Trigonal PdCuNiSn2 from first principles

This crystal was derived from PdAuNiSn2 (P3m1; itself made from Pd2AuSn2 by substitution) by replacing Au by Cu.

Our DFT code relaxed the cell in r2SCAN, with our DFT code's soft PAW datasets, plane waves to 500 eV, Gaussian smearing of 0.1 eV. A copy was also relaxed with the hybrid HSE06 (our DFT code) and PBEsol (our DFT code).

Computing times, on virtual CPUs of a shared AMD EPYC server
Method | k-points | One run
r2SCAN (our DFT code) | 9×9×7 | 69 s on 1 CPU
PBEsol (our DFT code) | 9×9×7 | 47 s on 1 CPU
r2SCAN (our DFT code, second run) | 9×9×7 | 2.1 min on 1 CPU
rMS-RPBEl (VASP) | 9×9×7 | not given
HSE06 (our DFT code) | 7×7×6 | 64 s on 4 CPUs
HISS (our DFT code) | 7×7×6 | 81 s on 4 CPUs
One run is the wall time to compute the 5-atom cell from scratch, at fixed geometry with those k-points, plus any analysis of its bands, orbitals and charges, which differs between methods.

The properties listed below are for a state with no moment on Ni. HSE06 tends to make a metal's bands too wide and its moments too large, so a GGA is often nearer to measurement. The density of states is a broadened average over interpolated bands, and can be 20% or more from the value at the Fermi level itself.

The crystal is trigonal (P3m1). Its primitive cell in JSON:
{"lattice_angstrom": [[2.1504, 0.0, 3.7247], [-4.3009, 0.0, 0.0], [0.0, -5.3827, 0.0]], "species": ["Ni", "Pd", "Sn", "Sn", "Cu"], "fractional": [[0.6667, 0.3333, 0.5005], [0.0, 0.0, 0.7902], [0.0, 0.0, 0.2733], [0.3333, 0.6667, 0.6654], [0.6667, 0.3333, 0.0207]]}

At 0 K, r2SCAN finds no imaginary vibration at the zone centre, though the machine-learned potential SevenNet-0 finds a vibration that is very soft or unstable.

Property | r2SCAN | HSE06 | PBEsol
Formation energy (eV/atom) | −0.158 | −0.293 | −0.220
Volume per atom (Å³) | 17.25 | 17.29 | 17.00
Bulk modulus (GPa) | n/a | 118 | 126
Density of states at E_F (states/eV per atom) | 0.32 | 0.24 | 0.35
Shear modulus (GPa) | n/a | n/a | 38

It has no band gap in r2SCAN, and the states at the Fermi level are mainly Sn p and Ni d. It has none in HSE06 or HISS either. The machine-learned potential SevenNet-0 disagrees on the shear modulus, giving 8 GPa.